Crystal record: ErCo4As12 (Im-3)

The starting structure is that of CeRu4P12 (Im-3), with Ce replaced by Er, Ru replaced by Co, and P replaced by As.

Method
VASP relaxed the atoms and the lattice in PBE, with PBE PAW potentials (Co, As, Er_3), a 520 eV cutoff, Gaussian smearing of 0.1 eV and 5×5×5 k-points along the computed cell's own vectors. The spins are collinear and spin–orbit coupling is left out, so no moment has an orbital part. An atom's moment is the part within a sphere round it, so the atoms' moments needn't add up to the cell's.

Computing times, on virtual CPUs of a shared server
Method | k-points | Work | Runs | Total CPU time
PBE (VASP) | 5×5×5 | 1 cell of 17 atoms, relaxed | 4 | 86 min
A total includes any relaxation, mostly from another method's geometry, and further runs for band edges, spin states, other properties or references, whose cells and meshes can differ.

The 4f electrons of Er are frozen in the core, as in Er³⁺, so no computed moment includes theirs. By Hund's rules the free ion has 9 μB, from spin and orbit together, and a crystal's field can lower that. The PBE formation energy is against the pure elements, each relaxed by the same method, and has no fitted corrections. In a test on known compounds, such values lay typically 0.05 eV per atom from measured enthalpies, and over 0.18 in one case of ten. It doesn't show whether the crystal is stable against other compounds.

Structure
The crystal is cubic (Im-3). Its 17-atom cell in extended XYZ format, in Å:
17
Lattice="-4.1847 4.1847 4.1847 4.1847 -4.1847 4.1847 4.1847 4.1847 -4.1847" pbc="T T T"
Co 2.092 2.092 -2.092
Co 2.092 -2.092 2.092
Co -2.092 2.092 2.092
Co 2.092 2.092 2.092
As 1.344 2.906 4.185
As -1.344 2.906 4.185
As 5.529 1.279 0
As 1.279 0 2.84
As 0 2.84 1.279
As 2.84 1.279 0
As 1.279 0 5.529
As 4.185 -1.344 2.906
As 2.906 4.185 1.344
As 0 5.529 1.279
As 2.906 4.185 -1.344
As 4.185 1.344 2.906
Er 0 0 0

Spin moments in μB, without the 4f electrons of Er, in the same order of atoms:
PBE: 0.00 0.00 0.00 0.00 0.00 0.00 0.00 0.00 0.00 0.00 0.00 0.00 0.00 0.00 0.00 0.00 0.00

Results
Property | Method and value
Net spin moment of the 17-atom cell, without the 4f electrons of Er | PBE gives 0.00 μB
Formation energy | PBE gives −0.349 eV/atom
Volume | PBE gives 17.24 Å³ per atom

In PBE the state given has no atom with a moment of 0.1 μB or more, and no gap or one of under 0.1 eV. Its spins started with sizes of 2.5 μB on Co. The crystal was first relaxed from a start with parallel spins, and two other patterns of signs were then tried at that geometry. Both ended with much the same moments as the first. An order that wasn't tried may lie lower. The relaxation kept the symmetry of the atoms and their starting spins. Any distortions of under 0.02 Å were then averaged out.